Relaxed structures: Pd9CuSn2

In Pd9CuSn2, every Cu atom was replaced by Co or In. Each began in the structure of Pd9CuSn2, and the atoms and the lattice relaxed within its symmetry.

Pd9CoSn2 (P4/mmm), spin-polarized, relaxed in PBEsol (VASP):
{"group": "P4/mmm", "cell": {"a": 3.929, "c": 11.705}, "sites": [["Co", "1c", 0.5, 0.5, 0], ["Pd", "1a", 0, 0, 0], ["Pd", "2e", 0, 0.5, 0.5], ["Pd", "2g", 0, 0, 0.3289], ["Pd", "4i", 0, 0.5, 0.1562], ["Sn", "2h", 0.5, 0.5, 0.3271]]}
